Relaxed structures: LiAsSe2

In LiAsSe2, every As atom was replaced by P, Sb or Bi. Each began in the structure of LiAsSe2, and the atoms and the lattice relaxed within its symmetry.

LiAsSe2 (Cc), relaxed in PBE (VASP):
{"group": "Cc", "cell": {"a": 12.563, "b": 5.546, "c": 5.639, "beta": 112.73}, "sites": [["As", "4a", 0.2144, 0.2227, 0.165], ["Li", "4a", 0.4986, 0.2353, 0.9933], ["Se", "4a", 0.0113, 0.2382, 0.0117], ["Se", "4a", 0.257, 0.2245, 0.7647]]}

LiSbSe2 (Cm), relaxed in PBE (VASP):
{"group": "Cm", "cell": {"a": 5.785, "b": 5.725, "c": 5.93, "beta": 92.04}, "sites": [["Li", "2a", 0.2395, 0.5, 0.0102], ["Sb", "2a", 0.2186, 0, 0.5576], ["Se", "2a", 0.2472, 0, 0.9858], ["Se", "2a", 0.248, 0.5, 0.4836]]}

LiBiSe2 (P4mm), relaxed in PBE (VASP):
{"group": "P4mm", "cell": {"a": 4.134, "c": 6.029}, "sites": [["Bi", "1b", 0.5, 0.5, 0.5552], ["Li", "1a", 0, 0, 0.0167], ["Se", "1a", 0, 0, 0.4734], ["Se", "1b", 0.5, 0.5, 0.9919]]}

LiPSe2 (Cc), held on the lattice of LiAsSe2, relaxed in PBE (VASP):
{"group": "Cc", "cell": {"a": 12.563, "b": 5.546, "c": 5.639, "beta": 112.73}, "sites": [["Li", "4a", 0.0018, 0.2729, 0.4929], ["P", "4a", 0.2096, 0.2105, 0.1521], ["Se", "4a", 0.0169, 0.2326, 0.0119], ["Se", "4a", 0.2532, 0.1972, 0.7778]]}
